Relaxed structures: ScInAl6N8

One point defect at a time was put into ScInAl6N8: N vacancy (site 4 of 8); Al vacancy (site 3 of 6); O interstitial. The perfect cell has 48 atoms. Its lattice was held, and the atoms relaxed.

A neutral N vacancy (site 4 of 8) in ScInAl6N8 (P3m1), 48-atom cell, spin-polarized, relaxed in r2SCAN:
{"group": "P31m", "cell": {"a": 5.542, "c": 20.742}, "sites": [["Al", "1a", 0, 0, 0.0171], ["Al", "1a", 0, 0, 0.2548], ["Al", "1a", 0, 0, 0.4895], ["Al", "2b", "1/3", "2/3", 0.0175], ["Al", "2b", "1/3", "2/3", 0.2519], ["Al", "2b", "1/3", "2/3", 0.4893], ["Al", "3c", 0, 0.6579, 0.3701], ["Al", "3c", 0, 0.6668, 0.6085], ["Al", "3c", 0, 0.6682, 0.1346], ["In", "1a", 0, 0, 0.7433], ["In", "2b", "1/3", "2/3", 0.7433], ["N", "1a", 0, 0, 0.1091], ["N", "1a", 0, 0, 0.58], ["N", "1a", 0, 0, 0.8474], ["N", "2b", "1/3", "2/3", 0.1099], ["N", "2b", "1/3", "2/3", 0.3432], ["N", "2b", "1/3", "2/3", 0.5798], ["N", "2b", "1/3", "2/3", 0.8473], ["N", "3c", 0, 0.6664, 0.9913], ["N", "3c", 0, 0.6666, 0.6981], ["N", "3c", 0, 0.6682, 0.4608], ["N", "3c", 0, 0.6683, 0.2271], ["Sc", "3c", 0, 0.6666, 0.886]]}

A neutral N vacancy (site 4 of 8) in ScInAl6N8 (P3m1), 48-atom cell, spin-polarized, relaxed in PBEsol:
{"group": "P31m", "cell": {"a": 5.547, "c": 20.707}, "sites": [["Al", "1a", 0, 0, 0.5102], ["Al", "1a", 0, 0, 0.7459], ["Al", "1a", 0, 0, 0.9837], ["Al", "2b", "1/3", "2/3", 0.5107], ["Al", "2b", "1/3", "2/3", 0.7486], ["Al", "2b", "1/3", "2/3", 0.9833], ["Al", "3c", 0, 0.3317, 0.8661], ["Al", "3c", 0, 0.3333, 0.3911], ["Al", "3c", 0, 0.341, 0.6301], ["In", "1a", 0, 0, 0.256], ["In", "2b", "1/3", "2/3", 0.2559], ["N", "1a", 0, 0, 0.152], ["N", "1a", 0, 0, 0.4194], ["N", "1a", 0, 0, 0.8913], ["N", "2b", "1/3", "2/3", 0.152], ["N", "2b", "1/3", "2/3", 0.4197], ["N", "2b", "1/3", "2/3", 0.6569], ["N", "2b", "1/3", "2/3", 0.8904], ["N", "3c", 0, 0.3314, 0.539], ["N", "3c", 0, 0.3314, 0.7731], ["N", "3c", 0, 0.3335, 0.301], ["N", "3c", 0, 0.3337, 0.0093], ["Sc", "3c", 0, 0.3334, 0.114]]}

A neutral Al vacancy (site 3 of 6) in ScInAl6N8 (P3m1), 48-atom cell, spin-polarized, relaxed in r2SCAN:
{"group": "P31m", "cell": {"a": 5.542, "c": 20.742}, "sites": [["Al", "1a", 0, 0, 0.1344], ["Al", "1a", 0, 0, 0.6087], ["Al", "2b", "1/3", "2/3", 0.133], ["Al", "2b", "1/3", "2/3", 0.3746], ["Al", "2b", "1/3", "2/3", 0.6095], ["Al", "3c", 0, 0.3326, 0.0157], ["Al", "3c", 0, 0.335, 0.2514], ["Al", "3c", 0, 0.3375, 0.4914], ["In", "3c", 0, 0.3329, 0.7432], ["N", "1a", 0, 0, 0.2264], ["N", "1a", 0, 0, 0.4738], ["N", "1a", 0, 0, 0.699], ["N", "1a", 0, 0, 0.9876], ["N", "2b", "1/3", "2/3", 0.2233], ["N", "2b", "1/3", "2/3", 0.4651], ["N", "2b", "1/3", "2/3", 0.6995], ["N", "2b", "1/3", "2/3", 0.9882], ["N", "3c", 0, 0.332, 0.1065], ["N", "3c", 0, 0.3337, 0.847], ["N", "3c", 0, 0.3345, 0.5828], ["N", "3c", 0, 0.3855, 0.341], ["Sc", "1a", 0, 0, 0.885], ["Sc", "2b", "1/3", "2/3", 0.8853]]}

A neutral Al vacancy (site 3 of 6) in ScInAl6N8 (P3m1), 48-atom cell, spin-polarized, relaxed in PBEsol:
{"group": "P31m", "cell": {"a": 5.547, "c": 20.707}, "sites": [["Al", "1a", 0, 0, 0.3925], ["Al", "1a", 0, 0, 0.8657], ["Al", "2b", "1/3", "2/3", 0.3911], ["Al", "2b", "1/3", "2/3", 0.6252], ["Al", "2b", "1/3", "2/3", 0.8672], ["Al", "3c", 0, 0.664, 0.509], ["Al", "3c", 0, 0.6648, 0.748], ["Al", "3c", 0, 0.6675, 0.9849], ["In", "3c", 0, 0.6675, 0.2564], ["N", "1a", 0, 0, 0.0134], ["N", "1a", 0, 0, 0.3009], ["N", "1a", 0, 0, 0.5251], ["N", "1a", 0, 0, 0.7735], ["N", "2b", "1/3", "2/3", 0.0128], ["N", "2b", "1/3", "2/3", 0.3001], ["N", "2b", "1/3", "2/3", 0.5341], ["N", "2b", "1/3", "2/3", 0.7767], ["N", "3c", 0, 0.6141, 0.6585], ["N", "3c", 0, 0.665, 0.4166], ["N", "3c", 0, 0.6663, 0.1529], ["N", "3c", 0, 0.6681, 0.894], ["Sc", "1a", 0, 0, 0.1153], ["Sc", "2b", "1/3", "2/3", 0.1149]]}

A neutral O interstitial in ScInAl6N8 (P3m1), 48-atom cell, relaxed in r2SCAN:
49
Lattice="-4.7993 -2.7709 0 -4.7993 2.7709 0 0 0 -20.7423" pbc="T T T"
Al -7.921 -0.879 -20.441
Al -4.723 -0.907 -20.336
Al -1.547 -0.867 -20.336
N -7.928 -0.883 -18.516
N -4.738 -0.905 -18.459
N -1.553 -0.881 -18.459
Al -4.734 0.961 -17.976
Al -6.35 -1.808 -17.94
Al -7.94 0.946 -17.94
N -4.749 0.952 -16.071
N -6.356 -1.818 -16.05
N -7.951 0.945 -16.05
Al -7.957 -0.9 -15.52
Al -4.754 -0.894 -15.528
Al -6.35 1.871 -15.528
N -7.967 -0.906 -13.633
N -4.765 -0.902 -13.63
N -6.363 1.865 -13.63
Al -6.37 -1.827 -13.101
Al -7.966 0.938 -13.101
Al -4.763 0.944 -13.096
N -6.384 -1.832 -11.207
N -7.977 0.928 -11.207
N -4.772 0.939 -11.203
Al -4.779 -0.914 -10.687
Al -1.581 -0.912 -10.687
Al -7.978 -0.912 -10.646
N -4.79 -0.92 -8.804
N -1.591 -0.919 -8.804
N -7.99 -0.919 -8.727
Al -4.832 0.904 -8.252
Al -6.352 -1.866 -8.245
Al -3.192 -1.798 -8.245
N -3.207 -1.75 -6.368
N -4.905 0.862 -6.371
N -1.519 0.868 -6.368
In -3.219 1.836 -5.83
In -4.809 -0.93 -5.346
In -6.409 1.841 -5.346
O -7.645 -0.72 -3.698
N -4.779 -0.907 -3.221
N -6.374 1.856 -3.221
Sc -3.209 -1.794 -2.395
Sc -1.558 0.888 -2.395
N -3.365 1.751 -2.348
Sc -5.035 0.787 -2.169
N -6.29 -1.819 -0.214
N -3.12 -1.768 -0.214
N -4.766 0.942 -0.087

A neutral O interstitial in ScInAl6N8 (P3m1), 48-atom cell, relaxed in PBEsol:
49
Lattice="-4.8041 -2.7736 0 -4.8041 2.7736 0 0 0 -20.7072" pbc="T T T"
Al -7.931 -0.881 -20.429
Al -4.731 -0.91 -20.315
Al -1.552 -0.869 -20.315
N -7.938 -0.886 -18.496
N -4.745 -0.908 -18.432
N -1.557 -0.883 -18.432
Al -4.74 0.961 -17.96
Al -6.36 -1.811 -17.921
Al -7.95 0.944 -17.921
N -6.365 -1.82 -16.026
N -7.961 0.945 -16.026
N -4.755 0.952 -16.049
Al -7.967 -0.902 -15.501
Al -4.76 -0.896 -15.51
Al -6.358 1.872 -15.51
N -7.976 -0.907 -13.609
N -4.771 -0.904 -13.607
N -6.37 1.867 -13.607
Al -6.377 -1.829 -13.083
Al -7.975 0.938 -13.083
Al -4.769 0.944 -13.077
N -6.391 -1.834 -11.183
N -7.986 0.929 -11.183
N -4.777 0.94 -11.179
Al -4.784 -0.915 -10.669
Al -1.582 -0.913 -10.669
Al -7.986 -0.913 -10.627
N -4.795 -0.921 -8.78
N -1.593 -0.92 -8.78
N -7.998 -0.92 -8.703
Al -6.359 -1.867 -8.226
Al -3.194 -1.801 -8.226
Al -4.835 0.906 -8.232
N -3.209 -1.752 -6.342
N -4.909 0.863 -6.342
N -1.52 0.869 -6.342
In -3.222 1.838 -5.806
In -4.813 -0.932 -5.324
In -1.612 -0.929 -5.324
O -7.626 -0.705 -3.669
N -4.777 -0.909 -3.206
N -6.378 1.863 -3.206
Sc -3.206 -1.794 -2.388
Sc -1.555 0.893 -2.388
N -3.367 1.754 -2.346
Sc -5.035 0.791 -2.172
N -6.3 -1.823 -0.225
N -3.127 -1.771 -0.225
N -4.774 0.941 -0.097
